Relaxed structures from a DFT study of Cr on Mg's site in MgO (Fm-3m)

They can include metastable forms and reference structures, such as a clean host or a free molecule. Learned potentials proposed many of the starting structures, and made any amorphous part.

A periodic cell (CrMg38O39, charge +4), relaxed in r2SCAN:
78
Lattice="-6.306 4.204 6.306 -6.306 -6.306 4.204 6.306 4.204 6.306" pbc="T T T"
O 0.002 -0.002 1.858
O -2.077 -2.076 2.068
Mg -2.16 0 2.156
Mg -4.145 -4.146 4.198
O -4.221 -2.108 4.196
Mg -2.103 -2.098 4.197
Mg -4.2 0.001 4.204
O -2.082 0.001 4.193
O -4.226 2.13 4.227
Mg -2.092 2.099 4.21
O 0.001 2.069 4.192
Mg 2.094 2.1 4.211
Mg 0.001 0.006 4.3
O -4.227 -4.237 6.274
O -6.305 -2.139 6.274
Mg -4.201 -2.107 6.296
O -2.082 -2.106 6.307
Mg -6.305 -0.098 6.31
O -4.221 0.003 6.304
Mg -2.103 -0.006 6.303
O 0.001 -0.029 6.338
Mg -4.143 2.04 6.303
O -2.108 2.117 6.311
Mg 0.002 2.102 6.31
O 2.112 2.117 6.312
O -6.304 2.339 6.3
O 4.442 4.201 6.3
Cr 6.303 4.203 6.304
Mg -6.305 -4.16 6.357
Mg -2.16 -2.106 8.345
O -8.415 -2.114 8.42
Mg -6.304 -2.111 8.404
O -4.194 -2.113 8.42
Mg -8.397 -0.013 8.403
O -6.305 0.005 8.374
Mg -4.212 -0.012 8.402
O -2.077 -0.03 8.432
Mg 0.001 0.055 8.358
O -4.227 2.128 8.373
Mg -2.092 2.111 8.404
O 0 2.094 8.434
Mg 2.093 2.111 8.404
O -2.11 4.212 8.387
Mg 0.001 4.21 8.403
O 2.112 4.211 8.387
Mg -6.305 2.044 8.45
Mg -4.144 4.204 8.463
Mg 0.001 6.257 10.45
O -10.751 -2.105 10.504
Mg -8.309 -2.103 10.506
O -6.307 -2.103 10.506
Mg -4.305 -2.104 10.506
O 0.002 -0.242 10.505
O -8.416 -0.018 10.496
Mg -6.305 -0.002 10.498
O -4.194 -0.018 10.495
Mg -2.159 0.056 10.503
O -6.305 2.128 10.471
Mg -4.201 2.105 10.502
O -2.083 2.095 10.503
Mg 0.001 2.198 10.498
O -4.222 4.205 10.501
Mg -2.103 4.205 10.51
O 0.001 4.237 10.533
O -2.078 6.334 10.534
Mg -6.305 2.093 12.511
Mg -8.398 -0.001 12.597
O -6.305 0.029 12.614
Mg -4.212 -0.002 12.596
O -2.077 -0.032 12.578
O -4.221 2.097 12.612
Mg -2.103 2.097 12.603
Mg -4.2 4.198 12.611
O -2.083 4.207 12.61
Mg -2.159 6.244 12.61
Mg -4.143 2.098 14.65
O -4.226 4.173 14.74
O -6.303 2.098 14.951

A periodic cell (CrMg38O39, charge +2, atomic moments summing to 1.8 μB), relaxed in r2SCAN:
78
Lattice="-6.306 4.204 6.306 -6.306 -6.306 4.204 6.306 4.204 6.306" pbc="T T T"
O 0.007 0.003 1.941
O -2.085 -2.087 2.099
Mg -2.126 0.007 2.125
Mg -4.164 -4.181 4.208
O -4.212 -2.105 4.212
Mg -2.098 -2.095 4.208
Mg -4.192 0.01 4.21
O -2.081 0.004 4.203
O -4.208 2.118 4.22
Mg -2.096 2.106 4.21
O 0.006 2.084 4.202
Mg 2.107 2.108 4.21
Mg 0.005 0.006 4.257
Mg -6.303 -4.173 6.343
O -4.211 -4.208 6.302
O -6.3 -2.119 6.294
Mg -4.196 -2.099 6.311
O -2.082 -2.094 6.323
Mg -6.301 -0.043 6.314
O -4.213 0.016 6.31
Mg -2.1 0.007 6.316
O 0.006 -0.011 6.334
Mg -4.166 2.094 6.311
O -2.097 2.118 6.315
Mg 0.006 2.111 6.315
O 2.109 2.116 6.313
O -6.303 2.271 6.311
O -8.403 -2.099 8.423
Mg -6.299 -2.099 8.414
O -4.196 -2.097 8.421
Mg -2.129 -2.094 8.398
Mg -8.402 0.005 8.412
O -6.3 0.015 8.39
Mg -4.199 0.008 8.413
O -2.084 -0.003 8.426
Mg 0.007 0.038 8.389
Mg -6.3 2.079 8.442
O -4.209 2.117 8.403
Mg -2.095 2.107 8.416
O 0.006 2.101 8.438
Mg 2.107 2.108 8.415
Mg -4.165 4.208 8.431
O -2.098 4.213 8.405
Mg 0.007 4.214 8.411
O 2.111 4.213 8.405
Cr -12.604 -2.098 10.51
O -10.612 -2.095 10.518
Mg -8.361 -2.096 10.516
O -6.302 -2.095 10.515
Mg -4.241 -2.096 10.516
O -1.996 -2.097 10.513
O 0.007 -0.162 10.515
O -8.403 -0.002 10.513
Mg -6.298 0.006 10.514
O -4.195 -0.003 10.514
Mg -2.127 0.023 10.517
O -6.3 2.125 10.495
Mg -4.195 2.108 10.514
O -2.081 2.101 10.518
Mg 0.006 2.159 10.514
O -4.212 4.209 10.507
Mg -2.1 4.214 10.517
O 0.007 4.233 10.533
O -2.084 6.323 10.525
Mg 0.009 6.287 10.488
Mg -8.401 0.008 12.617
O -6.3 0.03 12.628
Mg -4.197 0.008 12.619
O -2.085 -0.004 12.609
Mg -6.3 2.107 12.571
O -4.213 2.111 12.629
Mg -2.1 2.105 12.618
Mg -4.194 4.21 12.621
O -2.081 4.22 12.615
Mg -2.13 6.296 12.619
Mg -4.166 2.107 14.706
O -4.21 4.2 14.729
O -6.303 2.107 14.885

A periodic cell (CrMg38O39, atomic moments summing to 3.5 μB), relaxed in r2SCAN:
78
Lattice="-6.306 4.204 6.306 -6.306 -6.306 4.204 6.306 4.204 6.306" pbc="T T T"
O -2.106 -2.1 2.089
Mg -2.132 -0.002 2.08
O 0 -0.006 2.084
Mg -4.175 -4.22 4.202
O -4.197 -2.109 4.201
Mg -2.096 -2.099 4.194
Mg -4.205 -0.002 4.204
O -2.101 -0.005 4.193
Mg 0.001 -0.005 4.205
O -4.199 2.104 4.202
Mg -2.093 2.094 4.2
O 0.001 2.088 4.197
Mg 2.095 2.094 4.201
Mg -6.304 -4.208 6.305
O -4.197 -4.209 6.3
O -6.305 -2.113 6.294
Mg -4.204 -2.103 6.295
O -2.101 -2.101 6.308
Mg -6.305 -0.011 6.296
O -4.199 0.003 6.299
Mg -2.097 -0.006 6.306
O 0.001 -0.013 6.31
O -6.306 2.097 6.296
Mg -4.174 2.114 6.299
O -2.076 2.082 6.305
Mg 0 2.087 6.31
O 2.076 2.082 6.305
O -8.383 -2.108 8.385
Mg -6.306 -2.108 8.391
O -4.23 -2.108 8.384
Mg -2.131 -2.104 8.421
Mg -8.398 -0.001 8.398
O -6.303 -0.002 8.389
Mg -4.209 -0.001 8.399
O -2.104 -0.006 8.411
Mg 0.003 0.005 8.41
Mg -6.305 2.093 8.398
O -4.199 2.104 8.395
Mg -2.094 2.1 8.408
O 0.001 2.1 8.418
Mg 2.095 2.1 8.408
Mg -4.175 4.201 8.387
O -2.077 4.206 8.422
Mg 0 4.207 8.416
O 2.076 4.206 8.422
O -10.358 -2.104 10.506
Mg -8.36 -2.104 10.506
O -6.304 -2.104 10.505
Mg -4.248 -2.104 10.505
O -2.251 -2.104 10.505
O -8.383 0.016 10.502
Mg -6.307 0.012 10.497
O -4.231 0.016 10.502
Mg -2.132 -0.016 10.508
O 0 0.001 10.512
O -6.303 2.112 10.498
Mg -4.205 2.105 10.5
O -2.103 2.094 10.508
Mg 0.003 2.108 10.512
O -4.204 4.2 10.5
Mg -2.1 4.201 10.511
O 0.001 4.21 10.513
O -2.106 6.307 10.507
Mg 0.001 6.306 10.502
Mg -8.397 0.004 12.606
O -6.303 0.01 12.61
Mg -4.21 0.004 12.607
O -2.104 -0.005 12.605
Mg -6.305 2.103 12.602
O -4.203 2.103 12.613
Mg -2.1 2.101 12.602
Mg -4.206 4.198 12.613
O -2.105 4.208 12.605
Mg -2.131 6.318 12.605
Cr 0.001 8.406 12.608
O -6.306 2.105 14.723
Mg -4.175 2.1 14.726
O -4.197 4.199 14.718

A periodic cell (CrMg38O39, charge -2), relaxed in r2SCAN:
78
Lattice="-6.306 4.204 6.306 -6.306 -6.306 4.204 6.306 4.204 6.306" pbc="T T T"
Mg -2.043 -0.006 2.038
O -2.108 -2.115 2.099
O 0.013 -0.052 2.25
Mg -4.26 -4.277 4.193
O -4.197 -2.105 4.195
Mg -2.107 -2.109 4.191
Mg -4.195 0.001 4.199
O -2.106 -0.006 4.203
Mg 0.007 -0.008 4.221
O -4.195 2.092 4.19
Mg -2.096 2.093 4.196
O 0.006 2.1 4.196
Mg 2.108 2.095 4.196
Mg -6.302 -4.287 6.226
O -4.195 -4.208 6.302
O -6.301 -2.117 6.295
Mg -4.198 -2.121 6.294
O -2.107 -2.112 6.29
Mg -6.295 -0.033 6.31
O -4.184 -0.022 6.301
Mg -2.097 -0.012 6.304
O 0.011 0.009 6.288
O -6.274 1.948 6.347
Mg -4.23 2.133 6.298
O -2.077 2.079 6.299
Mg 0.011 2.092 6.301
O 2.104 2.092 6.3
Cr -6.299 4.199 6.302
O -4.03 4.173 6.307
Mg -2.065 4.193 6.301
O 0.006 4.199 6.3
O -8.393 -2.112 8.391
Mg -6.302 -2.123 8.386
O -4.214 -2.112 8.387
Mg -2.056 -2.106 8.449
Mg -8.403 -0.009 8.403
O -6.302 -0.029 8.42
Mg -4.199 -0.01 8.402
O -2.105 0.001 8.397
Mg 0.008 -0.025 8.423
Mg -6.303 2.117 8.38
O -4.189 2.089 8.405
Mg -2.096 2.1 8.402
O 0.007 2.122 8.384
Mg 2.108 2.099 8.402
Mg -4.242 4.197 8.356
O -2.082 4.202 8.416
Mg 0.007 4.215 8.418
O 2.098 4.202 8.412
Mg -4.23 -2.102 10.502
O -2.266 -2.083 10.496
O -8.399 -0.001 10.504
Mg -6.305 0 10.503
O -4.217 0.012 10.504
Mg -2.064 -0.042 10.504
O -0.02 0.145 10.454
O -6.305 2.081 10.516
Mg -4.198 2.102 10.499
O -2.111 2.114 10.503
Mg 0 2.124 10.495
O -4.186 4.203 10.516
Mg -2.097 4.212 10.51
O 0.007 4.208 10.509
O -2.099 6.299 10.502
Mg 0.009 6.377 10.577
Mg -8.403 -0.005 12.607
O -6.3 -0.008 12.609
Mg -4.198 -0.003 12.607
O -2.1 -0.001 12.613
Mg -6.3 2.099 12.582
O -4.188 2.096 12.602
Mg -2.098 2.09 12.604
Mg -4.187 4.2 12.614
O -2.097 4.197 12.61
Mg -2.035 6.369 12.611
O -6.308 2.141 14.556
O -4.187 4.205 14.704
Mg -4.252 2.096 14.766

A periodic cell (CrMg38O39, charge -2, atomic moments summing to 3.6 μB), relaxed in r2SCAN:
78
Lattice="-6.306 4.204 6.306 -6.306 -6.306 4.204 6.306 4.204 6.306" pbc="T T T"
O -2.106 -2.104 2.1
Mg -2.09 -0.002 2.084
O 0.001 -0.004 2.278
Mg -4.204 -4.233 4.198
O -4.202 -2.103 4.197
Mg -2.107 -2.098 4.196
Mg -4.206 0.004 4.206
O -2.12 0 4.214
Mg 0.002 0.003 4.244
O -4.2 2.104 4.198
Mg -2.099 2.1 4.202
O 0.001 2.114 4.212
Mg 2.101 2.099 4.202
Mg -6.305 -4.237 6.295
O -4.2 -4.209 6.303
O -6.305 -2.109 6.298
Mg -4.206 -2.11 6.295
O -2.12 -2.106 6.287
Mg -6.305 -0.016 6.304
O -4.202 -0.003 6.305
Mg -2.106 -0.007 6.305
O 0.001 0.007 6.296
O -6.305 2.004 6.303
Mg -4.205 2.127 6.303
O -2.084 2.084 6.305
Mg 0.001 2.092 6.305
O 2.086 2.084 6.305
O -4.02 4.202 6.301
O -8.389 -2.104 8.385
Mg -6.305 -2.109 8.391
O -4.221 -2.104 8.385
Mg -2.09 -2.104 8.417
Mg -8.403 -0.002 8.402
O -6.306 -0.005 8.409
Mg -4.208 -0.002 8.401
O -2.107 -0.002 8.402
Mg 0 -0.029 8.408
Mg -6.304 2.127 8.398
O -4.197 2.1 8.406
Mg -2.095 2.1 8.406
O 0.002 2.103 8.399
Mg 2.099 2.101 8.406
Mg -4.214 4.202 8.39
O -2.083 4.202 8.422
Mg 0.001 4.207 8.416
O 2.085 4.203 8.422
Mg -8.36 -2.104 10.506
O -6.305 -2.104 10.505
Mg -4.251 -2.104 10.505
O -2.284 -2.104 10.505
O -8.389 0.014 10.502
Mg -6.304 0.006 10.502
O -4.219 0.014 10.502
Mg -2.099 -0.029 10.504
O 0.002 0.094 10.504
O -6.306 2.091 10.511
Mg -4.198 2.105 10.502
O -2.103 2.101 10.503
Mg 0.001 2.115 10.502
O -4.183 4.204 10.52
Mg -2.097 4.208 10.512
O 0.002 4.207 10.508
O -2.104 6.308 10.504
Mg 0.001 6.336 10.512
Mg -8.405 -0.001 12.605
O -6.305 -0.016 12.595
Mg -4.205 -0.001 12.605
O -2.104 -0.006 12.609
Mg -6.305 2.096 12.564
O -4.184 2.098 12.593
Mg -2.097 2.094 12.601
Mg -4.197 4.197 12.611
O -2.102 4.201 12.611
Mg -2.099 6.331 12.609
O -6.305 2.102 14.529
Mg -4.214 2.1 14.723
O -4.198 4.202 14.707
Cr -6.305 2.101 16.812

A periodic cell (CrMg38O39, charge -1, atomic moments summing to 4.1 μB), relaxed in r2SCAN:
78
Lattice="-6.306 4.204 6.306 -6.306 -6.306 4.204 6.306 4.204 6.306" pbc="T T T"
O -2.106 -2.105 2.1
Mg -2.091 -0.002 2.083
O 0.001 -0.006 2.278
Mg -4.203 -4.232 4.198
O -4.203 -2.103 4.197
Mg -2.108 -2.098 4.197
Mg -4.206 0.004 4.206
O -2.119 0 4.213
Mg 0.002 0.003 4.246
O -4.199 2.103 4.198
Mg -2.098 2.099 4.203
O 0.001 2.114 4.212
Mg 2.101 2.099 4.202
Mg -6.306 -4.238 6.295
O -4.201 -4.209 6.303
O -6.304 -2.11 6.298
Mg -4.205 -2.11 6.295
O -2.119 -2.106 6.288
Mg -6.305 -0.018 6.305
O -4.202 -0.003 6.304
Mg -2.107 -0.007 6.304
O 0.001 0.006 6.299
O -6.305 2.003 6.301
Mg -4.204 2.126 6.303
O -2.083 2.084 6.306
Mg 0.001 2.092 6.305
O 2.085 2.084 6.306
O -4.022 4.202 6.302
O -8.387 -2.105 8.385
Mg -6.304 -2.109 8.39
O -4.222 -2.105 8.385
Mg -2.091 -2.104 8.418
Mg -8.403 -0.003 8.401
O -6.306 -0.007 8.41
Mg -4.209 -0.003 8.401
O -2.107 -0.001 8.401
Mg 0 -0.026 8.412
Mg -6.304 2.124 8.395
O -4.197 2.099 8.406
Mg -2.095 2.101 8.406
O 0.002 2.105 8.398
Mg 2.099 2.101 8.406
Mg -4.213 4.202 8.389
O -2.082 4.203 8.422
Mg 0.001 4.208 8.417
O 2.084 4.203 8.422
Mg -8.361 -2.104 10.506
O -6.305 -2.104 10.505
Mg -4.249 -2.104 10.506
O -2.283 -2.104 10.505
O -8.388 0.014 10.501
Mg -6.304 0.007 10.502
O -4.22 0.014 10.501
Mg -2.099 -0.028 10.504
O 0.002 0.095 10.506
O -6.307 2.092 10.508
Mg -4.199 2.106 10.504
O -2.104 2.101 10.503
Mg 0 2.116 10.502
O -4.184 4.204 10.519
Mg -2.097 4.208 10.512
O 0.001 4.208 10.509
O -2.104 6.307 10.504
Mg 0.001 6.336 10.512
Mg -8.405 -0.001 12.605
O -6.306 -0.016 12.595
Mg -4.206 -0.001 12.605
O -2.105 -0.005 12.609
Mg -6.304 2.096 12.562
O -4.183 2.099 12.595
Mg -2.097 2.095 12.601
Mg -4.198 4.197 12.61
O -2.103 4.201 12.61
Mg -2.1 6.33 12.609
O -6.305 2.104 14.529
Mg -4.212 2.1 14.724
O -4.198 4.203 14.707
Cr -6.305 2.1 16.812

A periodic cell (CrMg38O39, charge +1, atomic moments summing to 2.7 μB), relaxed in r2SCAN:
78
Lattice="-6.306 4.204 6.306 -6.306 -6.306 4.204 6.306 4.204 6.306" pbc="T T T"
O 0.005 0.006 2.031
O -2.091 -2.092 2.103
Mg -2.108 0.006 2.119
Cr -6.301 -6.3 4.21
Mg -4.186 -4.186 4.211
O -4.206 -2.1 4.212
Mg -2.098 -2.096 4.209
Mg -4.196 0.008 4.209
O -2.087 0.005 4.205
Mg 0.006 0.006 4.231
O -4.203 2.114 4.214
Mg -2.097 2.108 4.21
O 0.006 2.097 4.206
Mg 2.109 2.108 4.21
Mg -6.3 -4.189 6.324
O -4.202 -4.203 6.308
O -6.3 -2.107 6.304
Mg -4.196 -2.097 6.313
O -2.088 -2.095 6.317
Mg -6.3 -0.015 6.312
O -4.207 0.011 6.311
Mg -2.098 0.007 6.313
O 0.006 -0.001 6.323
Mg -4.187 2.098 6.311
O -2.101 2.116 6.313
Mg 0.006 2.108 6.314
O 2.113 2.116 6.313
O -6.301 2.185 6.311
O -8.407 -2.097 8.422
Mg -6.3 -2.098 8.414
O -4.193 -2.097 8.422
Mg -2.108 -2.095 8.403
Mg -8.402 0.006 8.413
O -6.3 0.01 8.402
Mg -4.197 0.006 8.414
O -2.091 0.002 8.419
Mg 0.006 0.018 8.405
Mg -6.3 2.097 8.423
O -4.203 2.113 8.409
Mg -2.097 2.108 8.415
O 0.006 2.104 8.426
Mg 2.109 2.108 8.415
Mg -4.187 4.21 8.425
O -2.101 4.212 8.406
Mg 0.006 4.213 8.415
O 2.113 4.212 8.406
O -10.58 -2.095 10.516
Mg -8.383 -2.095 10.516
O -6.3 -2.096 10.516
Mg -4.217 -2.096 10.516
O -2.02 -2.096 10.516
O 0.006 -0.071 10.517
O -8.407 -0.001 10.515
Mg -6.301 0.007 10.514
O -4.194 -0.002 10.515
Mg -2.108 0.017 10.517
O -6.3 2.116 10.505
Mg -4.196 2.107 10.515
O -2.087 2.103 10.517
Mg 0.006 2.129 10.515
O -4.206 4.209 10.511
Mg -2.097 4.212 10.515
O 0.007 4.222 10.524
O -2.092 6.317 10.52
Mg 0.006 6.304 10.504
Mg -8.402 0.007 12.618
O -6.299 0.018 12.622
Mg -4.197 0.007 12.618
O -2.091 0.001 12.614
Mg -6.3 2.108 12.597
O -4.207 2.109 12.623
Mg -2.098 2.106 12.619
Mg -4.196 4.211 12.62
O -2.088 4.215 12.617
Mg -2.108 6.301 12.617
Mg -4.186 2.109 14.709
O -4.202 4.206 14.725
O -6.3 2.108 14.796

A periodic cell (CrMg38O39, charge +3, atomic moments summing to 0.9 μB), relaxed in r2SCAN:
78
Lattice="-6.306 4.204 6.306 -6.306 -6.306 4.204 6.306 4.204 6.306" pbc="T T T"
O 0.001 0 1.923
O -2.082 -2.09 2.077
Mg -2.134 -0.003 2.129
Mg -4.148 -4.173 4.197
O -4.224 -2.115 4.2
Mg -2.104 -2.101 4.198
Mg -4.198 0.004 4.201
O -2.088 -0.002 4.193
O -4.22 2.117 4.221
Mg -2.098 2.099 4.203
O 0.001 2.076 4.196
Mg 2.1 2.099 4.204
Mg 0.001 0.002 4.26
O -4.22 -4.223 6.281
O -6.305 -2.136 6.277
Mg -4.198 -2.109 6.3
O -2.087 -2.104 6.308
Mg -6.305 -0.082 6.307
O -4.223 0.01 6.301
Mg -2.104 -0.006 6.303
O 0.001 -0.021 6.323
Mg -4.149 2.068 6.304
O -2.104 2.113 6.307
Mg 0.001 2.101 6.306
O 2.106 2.114 6.307
O -6.305 2.345 6.299
Mg -6.305 -4.179 6.353
O -8.413 -2.109 8.415
Mg -6.305 -2.109 8.407
O -4.197 -2.109 8.415
Mg -2.135 -2.103 8.373
Mg -8.403 -0.005 8.401
O -6.305 0.01 8.373
Mg -4.206 -0.005 8.401
O -2.082 -0.016 8.424
Mg 0.001 0.03 8.359
Mg -6.305 2.069 8.449
O -4.222 2.114 8.383
Mg -2.098 2.104 8.406
O 0.001 2.089 8.434
Mg 2.099 2.103 8.406
Mg -4.169 4.201 8.434
O -2.106 4.207 8.391
Mg 0.002 4.208 8.401
O 2.109 4.207 8.392
O -10.683 -2.104 10.505
Mg -8.346 -2.104 10.505
O -6.305 -2.104 10.506
Mg -4.264 -2.104 10.506
O -1.929 -2.104 10.506
O 0.002 -0.246 10.508
O -8.41 -0.016 10.499
Mg -6.304 -0.003 10.5
O -4.199 -0.015 10.5
Mg -2.154 0.03 10.503
O -6.305 2.119 10.485
Mg -4.2 2.104 10.503
O -2.081 2.088 10.506
Mg 0.001 2.18 10.501
O -4.217 4.202 10.499
Mg -2.106 4.207 10.506
O 0.001 4.235 10.53
O -2.084 6.32 10.526
Mg 0.001 6.278 10.454
Mg -6.305 2.097 12.548
Mg -8.404 -0.001 12.603
O -6.305 0.022 12.611
Mg -4.206 -0.001 12.604
O -2.084 -0.019 12.586
O -4.216 2.1 12.614
Mg -2.106 2.095 12.606
Mg -4.2 4.199 12.609
O -2.08 4.213 12.607
Mg -2.155 6.271 12.61
Mg -4.17 2.101 14.678
O -4.222 4.188 14.73
O -6.305 2.098 14.885
Cr -6.307 2.101 16.813

A periodic cell (CrMg79O80, charge +2, atomic moments summing to 1.8 μB), relaxed in r2SCAN:
160
Lattice="-4.204 8.408 8.408 -8.408 8.408 -4.204 -4.204 -8.408 8.408" pbc="T T T"
O -8.407 8.408 -2.271
O -4.204 4.204 -2.102
Mg -8.408 6.272 -2.067
O -6.323 6.318 -2.115
Cr 0 0 0
O -4.199 2.09 0.002
Mg -2.139 2.12 0
Mg -8.409 4.199 0.006
O -6.311 4.206 -0.003
Mg -4.21 4.208 0
O -8.407 6.326 -0.012
Mg -6.301 6.303 0.004
O -10.487 8.408 -0.013
Mg -8.408 8.408 0.064
Mg -6.306 0 2.103
O -4.195 0 2.089
Mg -2.136 0 2.122
O -10.527 2.09 2.115
Mg -8.401 2.106 2.099
O -6.306 2.102 2.102
Mg -4.211 2.106 2.107
O -2.085 2.091 2.09
Mg -10.506 4.209 2.102
O -8.411 4.205 2.105
Mg -6.306 4.205 2.103
O -4.201 4.205 2.1
O -10.508 6.306 2.104
Mg -8.408 6.304 2.112
O -6.306 6.31 2.103
Mg -10.51 8.408 2.114
O -8.403 8.408 2.118
Mg -6.306 8.408 2.103
O -10.508 10.51 2.104
Mg -8.408 10.512 2.112
Mg -10.506 12.607 2.102
O -2.102 -4.204 4.204
Mg -6.298 -2.104 4.205
O -4.196 -2.102 4.203
Mg -2.104 -2.104 4.21
O -10.612 0 4.203
Mg -8.357 0 4.204
O -6.293 0 4.201
Mg -4.203 0 4.208
Mg -10.474 2.12 4.205
O -8.413 2.09 4.203
Mg -6.298 2.104 4.205
O -4.196 2.102 4.204
Mg -2.104 2.104 4.21
O -10.528 4.189 4.206
Mg -8.402 4.208 4.205
O -6.301 4.206 4.208
Mg -4.204 4.199 4.199
O -2.102 4.204 4.205
Mg -10.509 6.313 4.207
O -8.407 6.306 4.213
Mg -6.311 6.303 4.201
O -4.205 6.326 4.217
O -10.508 8.408 4.212
Mg -8.414 8.408 4.208
O -6.287 8.408 4.224
Mg -10.509 10.503 4.207
O -8.407 10.51 4.213
O -10.528 12.628 4.206
Mg -6.308 -4.199 6.304
O -4.202 -4.218 6.326
Mg -8.4 -2.105 6.307
O -6.303 -2.104 6.305
Mg -4.202 -2.094 6.306
Mg -10.473 0 6.322
O -8.413 0 6.289
Mg -6.295 0 6.306
O -4.195 0 6.302
Mg -12.613 2.136 6.341
O -10.527 2.09 6.293
Mg -8.4 2.105 6.307
O -6.303 2.104 6.305
Mg -4.202 2.094 6.306
O -12.614 4.191 6.287
Mg -10.508 4.209 6.309
O -8.408 4.204 6.306
Mg -6.308 4.199 6.304
O -4.202 4.218 6.326
Mg -12.614 6.314 6.308
O -10.513 6.305 6.308
Mg -8.416 6.303 6.306
O -6.29 6.318 6.32
Mg -4.204 6.272 6.273
O -12.621 8.408 6.311
Mg -10.521 8.408 6.308
O -8.403 8.408 6.324
Mg -6.343 8.408 6.292
Mg -12.615 10.502 6.308
O -10.513 10.512 6.308
Mg -8.417 10.513 6.306
O -12.614 12.626 6.287
Mg -10.508 12.607 6.309
O -4.204 -6.476 8.409
O -6.288 -4.22 8.407
Mg -4.204 -4.14 8.409
O -8.409 -2.102 8.4
Mg -6.307 -2.095 8.406
O -4.204 -2.092 8.409
O -10.529 0 8.39
Mg -8.402 0 8.404
O -6.309 0 8.401
Mg -4.204 0 8.409
O -12.611 2.083 8.396
Mg -10.505 2.105 8.412
O -8.409 2.102 8.4
Mg -6.307 2.095 8.406
O -4.204 2.092 8.409
Mg -4.204 4.14 8.409
Mg -12.613 4.209 8.414
O -10.515 4.202 8.405
Mg -8.414 4.201 8.408
O -6.288 4.22 8.407
O -12.621 6.306 8.41
Mg -10.518 6.304 8.409
O -8.403 6.319 8.41
Mg -6.343 6.288 8.408
O -4.204 6.475 8.409
Mg -12.613 8.408 8.405
O -10.523 8.408 8.412
Mg -8.459 8.408 8.409
O -6.204 8.408 8.411
O -12.621 10.511 8.41
Mg -10.518 10.512 8.409
Mg -6.31 -4.198 10.511
Mg -8.408 -2.104 10.501
O -6.309 -2.102 10.509
O -8.413 0 10.495
Mg -6.306 0 10.5
O -10.51 2.099 10.51
Mg -8.408 2.104 10.501
O -6.309 2.102 10.509
O -12.615 4.204 10.513
Mg -10.51 4.203 10.511
O -8.405 4.204 10.508
Mg -6.311 4.199 10.511
O -14.731 6.317 10.523
Mg -12.605 6.302 10.507
O -10.51 6.306 10.511
Mg -8.415 6.302 10.514
O -6.289 6.317 10.498
Mg -14.68 8.408 10.491
O -12.622 8.408 10.524
Mg -8.409 0 12.548
Mg -6.304 -2.104 12.607
O -6.329 0 12.626
Mg -10.515 2.105 12.609
O -8.409 2.083 12.625
Mg -6.304 2.104 12.607
Mg -12.607 4.201 12.613
O -10.505 4.202 12.616
Mg -8.407 4.209 12.607
Mg -14.678 6.288 12.613
O -12.617 6.318 12.611
O -10.494 2.09 14.728
Mg -8.408 2.136 14.681
O -8.409 0 14.884
